Relaxed structures: Ir3Zn2

Films of Ir3Zn2 with (10-11) faces were cut to different thicknesses. Each has the bulk's composition, and bare surfaces. Indices refer to the conventional cell of the ordered crystal (R-3m). On the cubic axes of the simpler crystal in which Zn and Ir aren't told apart, (10-11) is of the type {733}. The in-plane lattice was held at the bulk's, and all atoms relaxed.

The (10-11) surface of Ir3Zn2 (R-3m), 4.7 Å film, relaxed in PBEsol:
10
Lattice="10.7501 -0.0032 0 -0.3464 2.7103 0 0 0 17.2419" pbc="T T F"
Zn 1.967 0.251 6.376
Ir 0.047 1.383 7.542
Ir 6.003 2.145 7.497
Ir 4.023 0.514 7.703
Zn 8.535 2.468 7.904
Zn 2.214 1.66 9.338
Ir 7.072 0.904 9.539
Ir 0.298 0.038 9.7
Ir 4.746 1.984 9.745
Zn 9.128 1.167 10.866

The (10-11) surface of Ir3Zn2 (R-3m), 7.1 Å film, relaxed in PBEsol:
15
Lattice="10.7501 -0.0032 0 -0.3464 2.7103 0 0 0 19.5998" pbc="T T F"
Zn 2.161 0.276 6.65
Ir 6.079 2.154 7.101
Ir 0.043 1.383 7.558
Ir 4.326 0.553 8.001
Zn 8.502 2.464 7.962
Zn 2.19 1.657 9.022
Ir 6.753 0.863 9.277
Ir 0.346 0.044 9.8
Ir 4.342 1.932 10.323
Zn 8.905 1.138 10.578
Zn 2.593 0.331 11.638
Ir 6.769 2.243 11.599
Ir 0.302 1.416 12.042
Ir 5.016 0.641 12.499
Zn 8.934 2.519 12.95

The (10-11) surface of Ir3Zn2 (R-3m), 9.4 Å film, relaxed in PBEsol:
20
Lattice="10.7501 -0.0032 0 -0.3464 2.7103 0 0 0 21.9577" pbc="T T F"
Zn 2.15 0.275 6.613
Ir 6.121 2.16 7.119
Ir 0.034 1.382 7.557
Ir 4.333 0.554 7.922
Zn 8.505 2.464 8.021
Zn 2.203 1.659 8.945
Ir 6.72 0.859 9.327
Ir 0.334 0.043 9.789
Ir 4.395 1.939 10.303
Zn 8.896 1.137 10.666
Zn 2.545 0.325 11.292
Ir 6.699 2.234 11.655
Ir 0.357 1.423 12.169
Ir 4.721 0.603 12.631
Zn 8.891 2.514 13.012
Zn 2.59 1.708 13.936
Ir 7.108 0.909 14.036
Ir 0.657 0.084 14.401
Ir 4.974 2.013 14.839
Zn 9.291 1.188 15.345
